Crystal record: CsK3Mn2F12 (P-4m2)

The starting structure is that of RbK3Mn2F12 (P-4m2), with Rb replaced by Cs.

VASP relaxed the atoms and the lattice in PBE+U, with PBE PAW potentials (F, K_sv, Mn_pv, Cs_sv), a 520 eV cutoff, Gaussian smearing of 0.05 eV, U = 3.9 eV on Mn d and 4×4×3 k-points along the computed cell's own vectors. r2SCAN was run once at that geometry, with no U, from the same starting spins. The spins are collinear and spin–orbit coupling is left out, so no moment has an orbital part. An atom's moment is the part within a sphere round it, so the atoms' moments needn't add up to the cell's. In a test, such moments on V to Ni lay typically 0.2 to 0.4 μB from measured ordered moments. In a test, a search of spin orders like the one below ended with antiparallel spins for three in four known antiferromagnets, and with parallel ones for seven in eight ferromagnets.

Computing times, on virtual CPUs of a shared Intel Xeon server
Method | k-points | Work | Runs | Total CPU time
PBE+U (VASP) | 4×4×3 | 1 cell of 18 atoms, relaxed | 3 | 43 min
r2SCAN (VASP) | 4×4×3 | 1 cell of 18 atoms, fixed geometry | 1 | 44 min
A total includes any relaxation, mostly from another method's geometry, and further runs for band edges, spin states, other properties or references, whose cells and meshes can differ.

The PBE+U formation energy is against the pure elements, each relaxed by the same method but with no U on Mn. It includes the fitted corrections of Wang et al. (2021) that the Materials Project uses: −0.462 eV for each F and −1.668 eV for each Mn. In a test on known compounds, such values lay typically 0.05 eV per atom from measured enthalpies, and over 0.18 in one case of ten. It doesn't show whether the crystal is stable against other compounds.

Property | Method and value
Net spin moment of the 18-atom cell | PBE+U gives 6.00 μB, r2SCAN gives 6.00 μB
Formation energy | PBE+U gives −2.909 eV/atom
Volume | PBE+U gives 17.70 Å³ per atom

In PBE+U the state given has parallel spins, and a gap at the computed k-points. Its spins started with sizes of 5 μB on Mn. The crystal was first relaxed from a start with parallel spins, and one other pattern of signs was then tried at that geometry. The first state is the one given. The other had antiparallel spins that cancel, and lay within 1 meV per atom of Mn of it, above or below. So small a difference leaves the true order open. The relaxation kept the symmetry of the atoms and their starting spins. Any distortions of under 0.02 Å were then averaged out.

The crystal is tetragonal (P-4m2). Its 18-atom cell in POSCAR format:
CsK3Mn2F12
1.0
6.0922 0 0
0 6.0922 0
0 0 8.5831
F K Mn Cs
12 3 2 1
Direct
0.5 0 0.549
0 0.5 0.0213
0.7877 0.716 0.2348
0.284 0.2123 0.7652
0.2123 0.716 0.2348
0.716 0.2123 0.7652
0.5 0 0.9787
0 0.5 0.451
0.2123 0.284 0.2348
0.716 0.7877 0.7652
0.7877 0.284 0.2348
0.284 0.7877 0.7652
0 0 0
0.5 0.5 0
0 0 0.5
0.5 0 0.7651
0 0.5 0.2349
0.5 0.5 0.5

Spin moments in μB, in the same order of atoms:
PBE+U: 0.00 0.00 0.00 0.00 0.00 0.00 0.00 0.00 0.00 0.00 0.00 0.00 0.00 0.00 0.00 2.97 2.97 0.00
r2SCAN: 0.02 0.02 0.02 0.02 0.02 0.02 0.02 0.02 0.02 0.02 0.02 0.02 0.00 0.00 0.00 2.82 2.82 0.00